Crystal record: BaCoGaF7 (C2)

The starting structure is that of BaCuFeF7 (C2), with Cu replaced by Co, and Fe replaced by Ga.

VASP relaxed the atoms and the lattice in PBE+U, with PBE PAW potentials (F, Co, Ga_d, Ba_sv_GW), a 520 eV cutoff, Gaussian smearing of 0.05 eV, U = 3.32 eV on Co d and 3×3×5 k-points along the computed cell's own vectors. r2SCAN was run once at that geometry, with no U, from the same starting spins. The spins are collinear and spin–orbit coupling is left out, so no moment has an orbital part. An atom's moment is the part within a sphere round it, so the atoms' moments needn't add up to the cell's. In a test, such moments on V to Ni lay typically 0.2 to 0.4 μB from measured ordered moments. In a test, a search of spin orders like the one below ended with antiparallel spins for three in four known antiferromagnets, and with parallel ones for seven in eight ferromagnets.

Computing times, on virtual CPUs of a shared Intel Xeon server
Method | k-points | Work | Runs | Total CPU time
PBE+U (VASP) | 3×3×5 | 1 cell of 20 atoms, relaxed | 6 | 10 h
r2SCAN (VASP) | 3×3×5 | 1 cell of 20 atoms, fixed geometry | 1 | 9 h
A total includes any relaxation, mostly from another method's geometry, and further runs for band edges, spin states, other properties or references, whose cells and meshes can differ.

The PBE+U formation energy is against the pure elements, each relaxed by the same method but with no U on Co. It includes the fitted corrections of Wang et al. (2021) that the Materials Project uses: −0.462 eV for each F and −1.638 eV for each Co. In a test on known compounds, such values lay typically 0.05 eV per atom from measured enthalpies, and over 0.18 in one case of ten. It doesn't show whether the crystal is stable against other compounds.

Net spin moment of the 20-atom cell: PBE+U gives 0.00 μB, r2SCAN gives 0.00 μB
Formation energy: PBE+U gives −3.175 eV/atom
Volume: PBE+U gives 13.70 Å³ per atom

In PBE+U the state given has antiparallel spins that cancel, and a gap at the computed k-points. Its spins started with sizes of 4 μB on Co. The crystal was first relaxed from a start with parallel spins, and one other pattern of signs was then tried at that geometry. That lay 5 meV per atom of Co below the first state, so it was relaxed in its turn and is the one given. The first had parallel spins, with a net moment of 6.00 μB for this cell. So small a difference leaves the true order open. The relaxation kept the symmetry of the atoms and their starting spins. Any distortions of under 0.02 Å were then averaged out.

The crystal is monoclinic (C2). Its 20-atom cell in JSON:
{"lattice_angstrom": [[5.4661, -4.9913, 0.0768], [5.4661, 4.9913, 0.0768], [-2.703, 0.0, 4.9825]], "species": ["F", "F", "F", "F", "F", "F", "F", "F", "F", "F", "F", "F", "F", "F", "Co", "Co", "Ga", "Ga", "Ba", "Ba"], "fractional": [[0.6632, 0.587, 0.2667], [0.413, 0.3368, 0.7333], [0.3214, 0.4129, 0.2309], [0.5871, 0.6786, 0.7691], [0.031, 0.4477, 0.4587], [0.5523, 0.969, 0.5413], [0.9639, 0.5178, 0.0137], [0.4822, 0.0361, 0.9863], [0.8215, 0.93, 0.2319], [0.07, 0.1785, 0.7681], [0.1813, 0.0838, 0.242], [0.9162, 0.8187, 0.758], [0.1924, 0.8076, 0.5], [0.8115, 0.1885, 0.0], [0.9184, 0.7038, 0.3684], [0.2962, 0.0816, 0.6316], [0.0791, 0.297, 0.1303], [0.703, 0.9209, 0.8697], [0.6749, 0.3251, 0.5], [0.3213, 0.6787, 0.0]]}

Spin moments in μB, in the same order of atoms:
PBE+U: 0.04 −0.04 0.00 0.00 0.02 −0.02 0.02 −0.02 0.02 −0.02 −0.02 0.02 0.00 0.00 2.79 −2.79 0.00 0.00 0.00 0.00
r2SCAN: 0.05 −0.05 0.00 0.00 0.03 −0.03 0.02 −0.02 0.03 −0.03 −0.03 0.03 0.00 0.00 2.76 −2.76 0.00 0.00 0.00 0.00